Relaxed structures: Nb2AlC

The amount of Sn in Nb2AlC was varied, by putting it in place of one Al atom in cells of 72, 32 and 16 atoms. In each cell the atoms and the lattice relaxed.

Nb2AlC (P63/mmc), relaxed in WC (GPAW):
{"group": "P6_3/mmc", "cell": {"a": 3.093, "c": 13.844}, "sites": [["Al", "2c", "1/3", "2/3", 0.25], ["C", "2a", 0, 0, 0], ["Nb", "4f", "1/3", "2/3", 0.5889]]}

Nb2AlC (P63/mmc), relaxed in MS-PBEl (VASP):
{"group": "P6_3/mmc", "cell": {"a": 3.105, "c": 13.928}, "sites": [["Al", "2c", "1/3", "2/3", 0.25], ["C", "2a", 0, 0, 0], ["Nb", "4f", "1/3", "2/3", 0.5889]]}

Nb2AlC (P63/mmc), relaxed in rSCAN (GPAW):
{"group": "P6_3/mmc", "cell": {"a": 3.102, "c": 13.902}, "sites": [["Al", "2c", "1/3", "2/3", 0.25], ["C", "2a", 0, 0, 0], ["Nb", "4f", "1/3", "2/3", 0.5891]]}

Sn substituting for Al in Nb2AlC (P63/mmc), 5.56% Sn, relaxed in r2SCAN (our DFT code):
{"group": "P-6m2", "cell": {"a": 9.329, "c": 13.969}, "sites": [["Al", "1c", "1/3", "2/3", 0], ["Al", "1e", "2/3", "1/3", 0], ["Al", "3k", 0.1102, 0.5551, 0.5], ["Al", "3k", 0.1111, 0.2221, 0.5], ["Al", "3k", 0.4448, 0.2224, 0.5], ["Al", "6l", 0.0003, 0.3406, 0], ["C", "6n", 0.2223, 0.1111, 0.2505], ["C", "6n", 0.2225, 0.4449, 0.2512], ["C", "6n", 0.5556, 0.1113, 0.2505], ["Nb", "2g", 0, 0, 0.3396], ["Nb", "2h", "1/3", "2/3", 0.3403], ["Nb", "2i", "2/3", "1/3", 0.3394], ["Nb", "6n", 0.1114, 0.5557, 0.1618], ["Nb", "6n", 0.1121, 0.2242, 0.1622], ["Nb", "6n", 0.4448, 0.2224, 0.161], ["Nb", "12o", 0.3335, 0.0003, 0.3397], ["Sn", "1a", 0, 0, 0]]}

Sn substituting for Al in Nb2AlC (P63/mmc), 5.56% Sn, relaxed in PBEsol (our DFT code):
{"group": "P-6m2", "cell": {"a": 9.288, "c": 13.864}, "sites": [["Al", "1c", "1/3", "2/3", 0], ["Al", "1e", "2/3", "1/3", 0], ["Al", "3k", 0.1103, 0.5551, 0.5], ["Al", "3k", 0.1111, 0.2222, 0.5], ["Al", "3k", 0.4446, 0.2223, 0.5], ["Al", "6l", 0, 0.3398, 0], ["C", "6n", 0.2223, 0.1111, 0.2505], ["C", "6n", 0.2225, 0.445, 0.2511], ["C", "6n", 0.5556, 0.1113, 0.2505], ["Nb", "2g", 0, 0, 0.3392], ["Nb", "2h", "1/3", "2/3", 0.3398], ["Nb", "2i", "2/3", "1/3", 0.339], ["Nb", "6n", 0.1114, 0.5557, 0.1621], ["Nb", "6n", 0.112, 0.224, 0.1626], ["Nb", "6n", 0.4448, 0.2224, 0.1615], ["Nb", "12o", 0.3335, 0.0002, 0.3393], ["Sn", "1a", 0, 0, 0]]}

Sn substituting for Al in Nb2AlC (P63/mmc), 5.56% Sn, relaxed in HSE06 (our DFT code):
{"group": "P-6m2", "cell": {"a": 9.301, "c": 13.873}, "sites": [["Al", "1c", "1/3", "2/3", 0], ["Al", "1e", "2/3", "1/3", 0], ["Al", "3k", 0.1106, 0.5553, 0.5], ["Al", "3k", 0.1112, 0.2224, 0.5], ["Al", "3k", 0.4445, 0.2223, 0.5], ["Al", "6l", 0.3398, 0.0001, 0], ["C", "6n", 0.2223, 0.1111, 0.2506], ["C", "6n", 0.2225, 0.4449, 0.251], ["C", "6n", 0.5556, 0.1113, 0.2505], ["Nb", "2g", 0, 0, 0.3391], ["Nb", "2h", "1/3", "2/3", 0.3395], ["Nb", "2i", "2/3", "1/3", 0.3388], ["Nb", "6n", 0.1113, 0.5557, 0.1622], ["Nb", "6n", 0.112, 0.224, 0.1628], ["Nb", "6n", 0.4448, 0.2224, 0.1617], ["Nb", "12o", 0.3335, 0.0002, 0.3391], ["Sn", "1a", 0, 0, 0]]}

Sn substituting for Al in Nb2AlC (P63/mmc), 12.5% Sn, relaxed in r2SCAN (our DFT code):
{"group": "P-6m2", "cell": {"a": 6.233, "c": 13.982}, "sites": [["Al", "1f", "2/3", "1/3", 0.5], ["Al", "3j", 0.0012, 0.5006, 0], ["Al", "3k", 0.1666, 0.3332, 0.5], ["C", "2h", "1/3", "2/3", 0.252], ["C", "6n", 0.3335, 0.1668, 0.2515], ["Nb", "2g", 0, 0, 0.3402], ["Nb", "2i", "2/3", "1/3", 0.1618], ["Nb", "6n", 0.1674, 0.3349, 0.1633], ["Nb", "6n", 0.5002, 0.0004, 0.34], ["Sn", "1a", 0, 0, 0]]}

Sn substituting for Al in Nb2AlC (P63/mmc), 12.5% Sn, relaxed in PBEsol (our DFT code):
{"group": "P-6m2", "cell": {"a": 6.205, "c": 13.879}, "sites": [["Al", "1f", "2/3", "1/3", 0.5], ["Al", "3j", 0.0005, 0.5002, 0], ["Al", "3k", 0.1666, 0.3332, 0.5], ["C", "2h", "1/3", "2/3", 0.252], ["C", "6n", 0.3335, 0.1668, 0.2514], ["Nb", "2g", 0, 0, 0.3398], ["Nb", "2i", "2/3", "1/3", 0.1623], ["Nb", "6n", 0.1674, 0.3348, 0.1636], ["Nb", "6n", 0.5002, 0.0004, 0.3396], ["Sn", "1a", 0, 0, 0]]}

Sn substituting for Al in Nb2AlC (P63/mmc), 12.5% Sn, relaxed in HSE06 (our DFT code):
{"group": "P-6m2", "cell": {"a": 6.216, "c": 13.879}, "sites": [["Al", "1f", "2/3", "1/3", 0.5], ["Al", "3j", 0.0006, 0.5003, 0], ["Al", "3k", 0.1666, 0.3331, 0.5], ["C", "2h", "1/3", "2/3", 0.2519], ["C", "6n", 0.3336, 0.1668, 0.2514], ["Nb", "2g", 0, 0, 0.3395], ["Nb", "2i", "2/3", "1/3", 0.1624], ["Nb", "6n", 0.1674, 0.3348, 0.1638], ["Nb", "6n", 0.5002, 0.0004, 0.3394], ["Sn", "1a", 0, 0, 0]]}

Sn substituting for Al in Nb2AlC (P63/mmc), 25% Sn, relaxed in r2SCAN (our DFT code):
16
Lattice="3.1407 0 0 -1.5703 2.7199 0 0 0 27.8969" pbc="T T T"
Nb 1.57 0.907 1.111
Sn 0 1.813 3.487
Nb 1.57 0.907 5.863
C 0 0 7.079
Nb 0 1.813 8.292
Al 1.57 0.907 10.528
Nb 0 1.813 12.752
C 0 0 13.98
Nb 1.57 0.907 15.209
Al 0 1.813 17.436
Nb 1.57 0.907 19.662
C 0 0 20.891
Nb 0 1.813 22.119
Al 1.57 0.907 24.344
Nb 0 1.813 26.579
C 0 0 27.793

Sn substituting for Al in Nb2AlC (P63/mmc), 25% Sn, relaxed in PBEsol (our DFT code):
16
Lattice="3.1254 0 0 -1.5627 2.7067 0 0 0 27.692" pbc="T T T"
Nb 1.563 0.902 1.099
Sn 0 1.804 3.462
Nb 1.563 0.902 5.824
C 0 0 7.026
Nb 0 1.804 8.224
Al 1.563 0.902 10.45
Nb 0 1.804 12.663
C 0 0 13.878
Nb 1.563 0.902 15.092
Al 0 1.804 17.308
Nb 1.563 0.902 19.523
C 0 0 20.737
Nb 0 1.804 21.952
Al 1.563 0.902 24.165
Nb 0 1.804 26.391
C 0 0 27.59

Sn substituting for Al in Nb2AlC (P63/mmc), 25% Sn, relaxed in WC (GPAW):
16
Lattice="3.1259 0 0 -1.563 2.7071 0 0 0 27.6938" pbc="T T T"
Nb 1.563 0.902 1.105
Sn 0 1.805 3.462
Nb 1.563 0.902 5.818
C 0 0 7.022
Nb 0 1.805 8.222
Al 1.563 0.902 10.448
Nb 0 1.805 12.662
C 0 0 13.877
Nb 1.563 0.902 15.091
Al 0 1.805 17.309
Nb 1.563 0.902 19.526
C 0 0 20.74
Nb 0 1.805 21.955
Al 1.563 0.902 24.17
Nb 0 1.805 26.395
C 0 0 27.595

Sn substituting for Al in Nb2AlC (P63/mmc), 25% Sn, relaxed in MS-PBEl (VASP):
16
Lattice="3.14 0 0 -1.57 2.7193 0 0 0 27.8522" pbc="T T T"
Nb 1.57 0.906 1.105
Sn 0 1.813 3.482
Nb 1.57 0.906 5.858
C 0 0 7.063
Nb 0 1.813 8.265
Al 1.57 0.906 10.508
Nb 0 1.813 12.738
C 0 0 13.957
Nb 1.57 0.906 15.176
Al 0 1.813 17.408
Nb 1.57 0.906 19.639
C 0 0 20.858
Nb 0 1.813 22.077
Al 1.57 0.906 24.307
Nb 0 1.813 26.55
C 0 0 27.752

Sn substituting for Al in Nb2AlC (P63/mmc), 25% Sn, relaxed in rSCAN (GPAW):
16
Lattice="3.1391 0 0 -1.5696 2.7186 0 0 0 27.7927" pbc="T T T"
Nb 1.57 0.906 1.101
Sn 0 1.812 3.474
Nb 1.57 0.906 5.847
C 0 0 7.051
Nb 0 1.812 8.254
Al 1.57 0.906 10.488
Nb 0 1.812 12.709
C 0 0 13.928
Nb 1.57 0.906 15.147
Al 0 1.812 17.37
Nb 1.57 0.906 19.594
C 0 0 20.813
Nb 0 1.812 22.032
Al 1.57 0.906 24.253
Nb 0 1.812 26.487
C 0 0 27.689

Sn substituting for Al in Nb2AlC (P63/mmc), 25% Sn, relaxed in HSE06 (our DFT code):
16
Lattice="3.1304 0 0 -1.5652 2.711 0 0 0 27.6813" pbc="T T T"
Nb 1.565 0.904 1.126
Sn 0 1.807 3.46
Nb 1.565 0.904 5.794
C 0 0 7.004
Nb 0 1.807 8.205
Al 1.565 0.904 10.431
Nb 0 1.807 12.654
C 0 0 13.864
Nb 1.565 0.904 15.074
Al 0 1.807 17.301
Nb 1.565 0.904 19.528
C 0 0 20.737
Nb 0 1.807 21.947
Al 1.565 0.904 24.171
Nb 0 1.807 26.397
C 0 0 27.597
